Relaxed structures: Ba2MnCoO6

In Ba2MnCoO6, every Co atom was replaced by Fe or Ni. Each began in the structure of Ba2MnCoO6, and the atoms and the lattice relaxed within its symmetry.

Ba2MnCoO6 (P4/mmm), spin-polarized, unstable to distortion according to a learned potential, relaxed in PBEsol (VASP):
{"group": "P4/mmm", "cell": {"a": 3.838, "c": 7.931}, "sites": [["Ba", "2g", 0, 0, 0.2499], ["Co", "1d", 0.5, 0.5, 0.5], ["Mn", "1c", 0.5, 0.5, 0], ["O", "2e", 0, 0.5, 0.5], ["O", "2f", 0, 0.5, 0], ["O", "2h", 0.5, 0.5, 0.2397]]}
